Relaxed structures: Nb5V

In Nb5V, every V atom was replaced by Ti, Hf or Ta. Each began in the structure of Nb5V, and the atoms and the lattice relaxed within its symmetry.

Nb5V (C2/m), relaxed in SOGGA (VASP):
{"group": "C2/m", "cell": {"a": 10.154, "b": 3.22, "c": 6.431, "beta": 108.02}, "sites": [["Nb", "2a", 0, 0, 0], ["Nb", "4i", 0.1629, 0.5, 0.8262], ["Nb", "4i", 0.1642, 0.5, 0.3374], ["V", "2c", 0, 0, 0.5]]}

Nb5V (C2/m), relaxed in r2SCAN+SOC (our DFT code):
{"group": "C2/m", "cell": {"a": 10.265, "b": 3.259, "c": 6.504, "beta": 107.79}, "sites": [["Nb", "2a", 0, 0, 0], ["Nb", "4i", 0.1622, 0.5, 0.8254], ["Nb", "4i", 0.164, 0.5, 0.3379], ["V", "2c", 0, 0, 0.5]]}

Nb5V (C2/m), relaxed in HSE06 (our DFT code):
{"group": "C2/m", "cell": {"a": 10.562, "b": 3.266, "c": 6.457, "beta": 112.91}, "sites": [["Nb", "2a", 0, 0, 0], ["Nb", "4i", 0.1598, 0.5, 0.8213], ["Nb", "4i", 0.1641, 0.5, 0.3367], ["V", "2c", 0, 0, 0.5]]}

Nb5Ti (C2/m), relaxed in r2SCAN (our DFT code):
{"group": "C2/m", "cell": {"a": 10.185, "b": 3.31, "c": 6.613, "beta": 106.02}, "sites": [["Nb", "2a", 0, 0, 0], ["Nb", "4i", 0.165, 0.5, 0.8336], ["Nb", "4i", 0.1734, 0.5, 0.3342], ["Ti", "2c", 0, 0, 0.5]]}

Nb5Ti (C2/m), relaxed in PBEsol (our DFT code):
{"group": "C2/m", "cell": {"a": 10.146, "b": 3.273, "c": 6.538, "beta": 106.74}, "sites": [["Nb", "2a", 0, 0, 0], ["Nb", "4i", 0.1657, 0.5, 0.8336], ["Nb", "4i", 0.1718, 0.5, 0.3342], ["Ti", "2c", 0, 0, 0.5]]}

Nb5Ti (C2/m), relaxed in HSE06 (our DFT code):
{"group": "C2/m", "cell": {"a": 10.021, "b": 3.317, "c": 6.611, "beta": 104.6}, "sites": [["Nb", "2a", 0, 0, 0], ["Nb", "4i", 0.1635, 0.5, 0.8331], ["Nb", "4i", 0.1768, 0.5, 0.3345], ["Ti", "2c", 0, 0, 0.5]]}

Nb5Hf (C2/m), relaxed in PBEsol (our DFT code):
{"group": "C2/m", "cell": {"a": 10.386, "b": 3.305, "c": 6.647, "beta": 107.86}, "sites": [["Hf", "2c", 0, 0, 0.5], ["Nb", "2a", 0, 0, 0], ["Nb", "4i", 0.1698, 0.5, 0.8428], ["Nb", "4i", 0.1747, 0.5, 0.3294]]}

Nb5Hf (C2/m), relaxed in HSE06 (our DFT code):
{"group": "C2/m", "cell": {"a": 10.268, "b": 3.357, "c": 6.715, "beta": 105.31}, "sites": [["Hf", "2c", 0, 0, 0.5], ["Nb", "2a", 0, 0, 0], ["Nb", "4i", 0.166, 0.5, 0.8423], ["Nb", "4i", 0.1822, 0.5, 0.33]]}

Nb5Ta (C2/m), relaxed in PBEsol (our DFT code):
{"group": "C2/m", "cell": {"a": 10.329, "b": 3.276, "c": 6.547, "beta": 108.17}, "sites": [["Nb", "2a", 0, 0, 0], ["Nb", "4i", 0.1661, 0.5, 0.834], ["Nb", "4i", 0.1686, 0.5, 0.3334], ["Ta", "2c", 0, 0, 0.5]]}

Nb5Ta (C2/m), relaxed in SOGGA (VASP):
{"group": "C2/m", "cell": {"a": 10.307, "b": 3.268, "c": 6.53, "beta": 108.23}, "sites": [["Nb", "2a", 0, 0, 0], ["Nb", "4i", 0.1662, 0.5, 0.8342], ["Nb", "4i", 0.1686, 0.5, 0.3333], ["Ta", "2c", 0, 0, 0.5]]}

Nb5Ta (C2/m), relaxed in r2SCAN+SOC (our DFT code):
{"group": "C2/m", "cell": {"a": 10.419, "b": 3.304, "c": 6.608, "beta": 108.13}, "sites": [["Nb", "2a", 0, 0, 0], ["Nb", "4i", 0.1657, 0.5, 0.8339], ["Nb", "4i", 0.1691, 0.5, 0.3337], ["Ta", "2c", 0, 0, 0.5]]}

Nb5Ta (C2/m), relaxed in HSE06 (our DFT code):
{"group": "C2/m", "cell": {"a": 10.414, "b": 3.297, "c": 6.587, "beta": 108.5}, "sites": [["Nb", "2a", 0, 0, 0], ["Nb", "4i", 0.166, 0.5, 0.8347], ["Nb", "4i", 0.17, 0.5, 0.3336], ["Ta", "2c", 0, 0, 0.5]]}

Nb5Hf (C2/m), held on the lattice of Nb5V, relaxed in r2SCAN (our DFT code):
{"group": "C2/m", "cell": {"a": 10.266, "b": 3.26, "c": 6.505, "beta": 107.84}, "sites": [["Hf", "2c", 0, 0, 0.5], ["Nb", "2a", 0, 0, 0], ["Nb", "4i", 0.1691, 0.5, 0.8417], ["Nb", "4i", 0.1744, 0.5, 0.3304]]}

Nb5Hf (C2/m), held on the lattice of Nb5V, relaxed in PBEsol (our DFT code):
{"group": "C2/m", "cell": {"a": 10.173, "b": 3.228, "c": 6.448, "beta": 107.87}, "sites": [["Hf", "2c", 0, 0, 0.5], ["Nb", "2a", 0, 0, 0], ["Nb", "4i", 0.1691, 0.5, 0.8411], ["Nb", "4i", 0.1736, 0.5, 0.3305]]}

Nb5Hf (C2/m), held on the lattice of Nb5V, relaxed in HSE06 (our DFT code):
{"group": "C2/m", "cell": {"a": 10.238, "b": 3.246, "c": 6.473, "beta": 107.85}, "sites": [["Hf", "2c", 0, 0, 0.5], ["Nb", "2a", 0, 0, 0], ["Nb", "4i", 0.1697, 0.5, 0.843], ["Nb", "4i", 0.1763, 0.5, 0.3299]]}
